Relaxed structures: ErAgPb

In ErAgPb, every Pb atom was replaced by Ga, In or Bi. Each began in the structure of ErAgPb, and the atoms and the lattice relaxed within its symmetry.

ErAgPb (P-62m), spin-polarized, relaxed in PBEsol (VASP):
{"group": "P-62m", "cell": {"a": 7.403, "c": 4.575}, "sites": [["Ag", "3g", 0, 0.2402, 0.5], ["Er", "3f", 0, 0.5678, 0], ["Pb", "1a", 0, 0, 0], ["Pb", "2d", "1/3", "2/3", 0.5]]}
